Trigonal Be4ZnTe5 from first principles

Be4ZnTe5 was derived from Cd4ZnSe5 (R-3m; itself made from CdSe by substitution) by replacing Cd by Mg, then replacing Se by Te, then replacing Mg by Be.

Structure relaxed by r2SCAN in the program VASP. Relaxed separately: PBEsol (VASP) and the machine-learned potential PET-OMat-S.

Computing times, on virtual CPUs of a shared Intel Xeon server
Method | k-points | One run
r2SCAN (VASP) | 9×9×9 | 2.5 min on 8 CPUs
PBEsol (VASP) | 9×9×9 | 3.8 min on 1 CPU
OFR2 (VASP) | 9×9×9 | 8.8 min on 2 CPUs
HSE06 (VASP) | 5×5×5 | 20 min on 16 CPUs
PET-OMat-S | n/a | under 1 s on 1 CPU
One run is the wall time to compute the 10-atom cell from scratch, at fixed geometry with those k-points, plus any analysis of its bands, orbitals and charges, which differs between methods.

A machine-learned potential finds that this structure, once disturbed, distorts and gains at least 174 meV per atom. The density of states is a broadened average over interpolated bands, and can be 20% or more from the value at the Fermi level itself.

{"space_group": "R-3m (No. 166, hexagonal axes)", "abc_angstrom": [3.839, 3.839, 47.633], "angles": [90, 90, 120], "sites": [["Zn", "3a", 0, 0, 0], ["Te", "6c", 0, 0, 0.2955], ["Te", "6c", 0, 0, 0.1024], ["Te", "3b", 0, 0, 0.5], ["Be", "6c", 0, 0, 0.3994], ["Be", "6c", 0, 0, 0.2005]]}

Property | r2SCAN | PBEsol | PET-OMat-S
Formation energy (eV/atom) | 0.057 | 0.047 | 0.059
Volume per atom (Å³) | 20.27 | 19.51 | 20.57
Density of states at E_F (states/eV per atom) | 0.30 | 0.33 | n/a

It has no band gap in r2SCAN, and the states at the Fermi level are mainly Te p.

At 0 K, PET-OMat-S finds it unstable, with imaginary vibration at the zone centre (down to 94i cm⁻¹). In r2SCAN it is unstable against its elements.